Relaxed structures: InBi

In InBi, every In atom was replaced by Ga, Au or Tl. Each began in the structure of InBi, and the atoms and the lattice relaxed within its symmetry.

InBi (I4/m), relaxed in r2SCAN (VASP):
{"group": "I4/m", "cell": {"a": 12.304, "c": 3.221}, "sites": [["Bi", "8h", 0.1251, 0.8637, 0], ["In", "8h", 0.1166, 0.3828, 0]]}

GaBi (I4/m), unstable to distortion according to a learned potential, relaxed in r2SCAN (VASP):
{"group": "I4/m", "cell": {"a": 11.362, "c": 3.238}, "sites": [["Bi", "8h", 0.1296, 0.8497, 0], ["Ga", "8h", 0.0858, 0.3858, 0]]}

GaBi (I4/m), unstable to distortion according to a learned potential, relaxed in PBEsol (VASP):
{"group": "I4/m", "cell": {"a": 11.189, "c": 3.232}, "sites": [["Bi", "8h", 0.1243, 0.8414, 0], ["Ga", "8h", 0.0855, 0.3823, 0]]}

AuBi (I4/m), relaxed in r2SCAN (VASP):
{"group": "I4/m", "cell": {"a": 10.147, "c": 4.19}, "sites": [["Au", "8h", 0.0797, 0.6193, 0.5], ["Bi", "8h", 0.1205, 0.8036, 0]]}

AuBi (I4/m), relaxed in PBEsol (VASP):
{"group": "I4/m", "cell": {"a": 10.067, "c": 4.135}, "sites": [["Au", "8h", 0.0851, 0.6147, 0.5], ["Bi", "8h", 0.1226, 0.8035, 0]]}

TlBi (I4/m), unstable to distortion according to a learned potential, relaxed in r2SCAN (VASP):
{"group": "I4/m", "cell": {"a": 12.473, "c": 3.372}, "sites": [["Bi", "8h", 0.1013, 0.8536, 0], ["Tl", "8h", 0.109, 0.3659, 0]]}

TlBi (I4/m), unstable to distortion according to a learned potential, relaxed in PBEsol (VASP):
{"group": "I4/m", "cell": {"a": 12.247, "c": 3.328}, "sites": [["Bi", "8h", 0.1003, 0.8492, 0], ["Tl", "8h", 0.1049, 0.3645, 0]]}

GaBi (I4/m), held on the lattice of InBi, relaxed in r2SCAN (VASP):
{"group": "I4/m", "cell": {"a": 12.303, "c": 3.222}, "sites": [["Bi", "8h", 0.1298, 0.8697, 0], ["Ga", "8h", 0.0006, 0.3653, 0]]}

GaBi (I4/m), held on the lattice of InBi, relaxed in PBEsol (VASP):
{"group": "I4/m", "cell": {"a": 12.126, "c": 3.205}, "sites": [["Bi", "8h", 0.1326, 0.8671, 0], ["Ga", "8h", 0.0008, 0.3632, 0]]}
